Relaxed structures: Sc3Mn2PtGe3

In Sc3Mn2PtGe3, the spins of the Mn atoms were started parallel, alternating in sign from one plane of Mn to the next, or absent. Indices refer to the conventional cell of the ordered crystal (Amm2). On the hexagonal axes of the simpler crystal in which Mn and Pt aren't told apart, (010) is of the type {10-10}. The atoms, the lattice and the sizes of the moments relaxed in each state.

Sc3Mn2PtGe3 (Amm2), spins ferromagnetic, relaxed in PBEsol (GPAW):
{"group": "Amm2", "cell": {"a": 3.872, "b": 11.213, "c": 6.617}, "sites": [["Ge", "2a", 0, 0, 0.5913], ["Ge", "4e", 0.5, 0.1725, 0.0681], ["Mn", "4e", 0.5, 0.1148, 0.7002], ["Pt", "2b", 0.5, 0, 0.3312], ["Sc", "2a", 0, 0, 0.9982], ["Sc", "4d", 0, 0.2075, 0.362]]}

Sc3Mn2PtGe3 (Amm2), spins ferromagnetic, relaxed in vdW-DF2 (VASP):
{"group": "Amm2", "cell": {"a": 3.995, "b": 11.667, "c": 6.892}, "sites": [["Ge", "2a", 0, 0, 0.6001], ["Ge", "4e", 0.5, 0.1744, 0.064], ["Mn", "4e", 0.5, 0.1173, 0.6999], ["Pt", "2b", 0.5, 0, 0.3265], ["Sc", "2a", 0, 0, 0.0035], ["Sc", "4d", 0, 0.2045, 0.3617]]}

Sc3Mn2PtGe3 (Amm2), spins alternating (010) planes, relaxed in r2SCAN (VASP):
{"group": "Amm2", "cell": {"a": 4.013, "b": 11.656, "c": 6.646}, "sites": [["Ge", "2a", 0, 0, 0.4149], ["Ge", "4e", 0.5, 0.1694, 0.9274], ["Mn", "4e", 0.5, 0.1195, 0.3083], ["Pt", "2b", 0.5, 0, 0.673], ["Sc", "2a", 0, 0, 0.988], ["Sc", "4d", 0, 0.2073, 0.6358]]}

Sc3Mn2PtGe3 (Amm2), spins alternating (010) planes, relaxed in PBEsol (GPAW):
{"group": "Amm2", "cell": {"a": 3.889, "b": 11.28, "c": 6.611}, "sites": [["Ge", "2a", 0, 0, 0.4099], ["Ge", "4e", 0.5, 0.1723, 0.9319], ["Mn", "4e", 0.5, 0.1174, 0.3016], ["Pt", "2b", 0.5, 0, 0.669], ["Sc", "2a", 0, 0, 0.9966], ["Sc", "4d", 0, 0.2086, 0.6382]]}

Sc3Mn2PtGe3 (Amm2), spins alternating (010) planes, relaxed in vdW-DF2 (VASP):
{"group": "Amm2", "cell": {"a": 4.005, "b": 11.716, "c": 6.892}, "sites": [["Ge", "2a", 0, 0, 0.4008], ["Ge", "4e", 0.5, 0.1745, 0.9356], ["Mn", "4e", 0.5, 0.1188, 0.3014], ["Pt", "2b", 0.5, 0, 0.6747], ["Sc", "2a", 0, 0, 0.9909], ["Sc", "4d", 0, 0.2061, 0.6393]]}

Sc3Mn2PtGe3 (Amm2), no spin, relaxed in r2SCAN (VASP) (doubtful):
{"group": "Amm2", "cell": {"a": 3.588, "b": 11.705, "c": 6.798}, "sites": [["Ge", "2a", 0, 0, 0.5944], ["Ge", "4e", 0.5, 0.1715, 0.0686], ["Mn", "4e", 0.5, 0.1239, 0.6998], ["Pt", "2b", 0.5, 0, 0.3264], ["Sc", "2a", 0, 0, 0.983], ["Sc", "4d", 0, 0.2034, 0.3703]]}

Sc3Mn2PtGe3 (Amm2), no spin, relaxed in PBEsol (GPAW):
{"group": "Amm2", "cell": {"a": 3.613, "b": 11.518, "c": 6.719}, "sites": [["Ge", "2a", 0, 0, 0.5952], ["Ge", "4e", 0.5, 0.1726, 0.0669], ["Mn", "4e", 0.5, 0.123, 0.7004], ["Pt", "2b", 0.5, 0, 0.3281], ["Sc", "2a", 0, 0, 0.9879], ["Sc", "4d", 0, 0.2043, 0.3676]]}

Sc3Mn2PtGe3 (Amm2), no spin, relaxed in vdW-DF2 (VASP):
{"group": "Amm2", "cell": {"a": 3.715, "b": 11.929, "c": 6.975}, "sites": [["Ge", "2a", 0, 0, 0.603], ["Ge", "4e", 0.5, 0.1744, 0.0639], ["Mn", "4e", 0.5, 0.1237, 0.7007], ["Pt", "2b", 0.5, 0, 0.3251], ["Sc", "2a", 0, 0, 0.9909], ["Sc", "4d", 0, 0.2025, 0.3664]]}
